Relaxed structures: KNbO3

The amount of W in strained KNbO3 was varied, by putting it in place of one Nb atom in cells of 30 and 20 atoms. In each cell the atoms and the lattice normal to the strained plane relaxed.

W substituting for Nb in KNbO3 (Amm2), under -1% of biaxial strain in the (100) plane, 16.7% W, relaxed in PBEsol (VASP):
30
Lattice="-3.9946 3.983 3.9732 3.9946 -3.983 3.9732 3.9598 7.966 0" pbc="T T T"
O 0.086 -0.086 2.022
K -1.911 1.906 1.986
K 2.073 1.907 1.99
O 0.064 3.886 1.984
O 4.068 3.907 1.984
K 2.06 5.887 1.99
O 4.069 -2.079 3.973
W 0.088 -0.086 3.973
O 2.029 -0.086 3.973
Nb 4.08 -0.099 3.973
O 0.081 1.851 3.973
O 4.056 1.911 3.973
O -1.922 3.89 3.973
Nb 0.072 3.919 3.973
O 2.066 3.897 3.973
Nb 4.057 3.876 3.973
O 6.054 3.904 3.973
O 0.076 5.883 3.973
O 4.05 5.943 3.973
O -1.929 7.88 3.973
Nb 0.058 7.893 3.973
O 2.102 7.88 3.973
O 0.064 9.873 3.973
Nb 0.05 11.863 3.973
O 0.086 -0.086 5.924
K -1.911 1.906 5.96
K 2.073 1.907 5.957
O 0.064 3.886 5.962
O 4.068 3.907 5.962
K 2.06 5.887 5.957

W substituting for Nb in KNbO3 (Amm2), under -1% of biaxial strain in the (100) plane, 25% W, spin-polarized, relaxed in PBEsol (VASP):
{"group": "Fmmm", "cell": {"a": 7.935, "b": 11.249, "c": 11.282}, "sites": [["K", "8d", 0.25, 0, 0.25], ["K", "8e", 0.25, 0.25, 0], ["Nb", "4a", 0, 0, 0], ["Nb", "8c", 0, 0.25, 0.25], ["O", "8f", 0.25, 0.25, 0.25], ["O", "8g", 0.2449, 0, 0.5], ["O", "16m", 0, 0.1224, 0.3777], ["O", "16m", 0, 0.125, 0.125], ["W", "4b", 0, 0, 0.5]]}
